Tetragonal Mo4NiP from first principles

The starting structure is that of Ta4FeP (P4/mcc), with Fe replaced by Ni, and Ta replaced by Mo.

Method
VASP relaxed the atoms and the lattice in PBE, with PBE PAW potentials (P, Ni_pv, Mo_pv), a 520 eV cutoff, Gaussian smearing of 0.1 eV and 5×5×2 k-points along the computed cell's own vectors. The spins are collinear and spin–orbit coupling is left out, so no moment has an orbital part. An atom's moment is the part within a sphere round it, so the atoms' moments needn't add up to the cell's. In a test, a search of spin orders like the one below ended with antiparallel spins for three in four known antiferromagnets, and with parallel ones for seven in eight ferromagnets.

Computing times, on virtual CPUs of a shared server
Method | k-points | Work | Runs | Total CPU time
PBE (VASP) | 5×5×2 | 1 cell of 24 atoms, relaxed | 9 | 5.4 h
A total includes any relaxation, mostly from another method's geometry, and further runs for band edges, spin states, other properties or references, whose cells and meshes can differ.

The PBE formation energy is against the pure elements, each relaxed by the same method, and has no fitted corrections. In a test on known compounds, such values lay typically 0.05 eV per atom from measured enthalpies, and over 0.18 in one case of ten. It doesn't show whether the crystal is stable against other compounds.

Structure
The crystal is tetragonal (P4/mcc). Its 24-atom cell in JSON:
{"lattice_angstrom": [[0.0, 0.0, 4.9676], [5.8387, 0.0, 0.0], [0.0, 11.6773, 0.0]], "species": ["P", "P", "P", "P", "Ni", "Ni", "Ni", "Ni", "Mo", "Mo", "Mo", "Mo", "Mo", "Mo", "Mo", "Mo", "Mo", "Mo", "Mo", "Mo", "Mo", "Mo", "Mo", "Mo"], "fractional": [[0.75, 0.5, 0.25], [0.25, 0.5, 0.25], [0.75, 0.5, 0.75], [0.25, 0.5, 0.75], [0.75, 0.0, 0.0], [0.25, 0.0, 0.0], [0.75, 0.0, 0.5], [0.25, 0.0, 0.5], [0.5, 0.3457, 0.0802], [0.5, 0.6543, 0.4198], [0.5, 0.1604, 0.3271], [0.5, 0.8396, 0.1729], [0.0, 0.3457, 0.4198], [0.0, 0.8396, 0.3271], [0.0, 0.1604, 0.1729], [0.0, 0.6543, 0.0802], [0.5, 0.3457, 0.5802], [0.5, 0.6543, 0.9198], [0.5, 0.1604, 0.8271], [0.5, 0.8396, 0.6729], [0.0, 0.3457, 0.9198], [0.0, 0.8396, 0.8271], [0.0, 0.1604, 0.6729], [0.0, 0.6543, 0.5802]]}

Spin moments in μB, in the same order of atoms:
PBE: 0.00 0.00 0.00 0.00 0.22 0.22 −0.22 −0.22 0.02 −0.02 −0.03 0.03 −0.02 −0.03 0.03 0.02 −0.02 0.02 0.03 −0.03 0.02 0.03 −0.03 −0.02

Results
Net spin moment of the 24-atom cell: PBE gives 0.00 μB
Formation energy: PBE gives −0.191 eV/atom
Volume: PBE gives 14.11 Å³ per atom

In PBE the state given has antiparallel spins that cancel, and no gap or one of under 0.1 eV. Its spins started with sizes of 1.5 μB on Ni. The cell was doubled to hold this order. The crystal was first relaxed from a start with parallel spins, and two other patterns of signs were then tried at that geometry. The lower lay 3 meV per atom of Ni below the first state, so it was relaxed in its turn and is the one given. The first had parallel spins, with a net moment of 1.15 μB for this cell. So small a difference leaves the true order open. The relaxation kept the symmetry of the atoms and their starting spins. Any distortions of under 0.02 Å were then averaged out.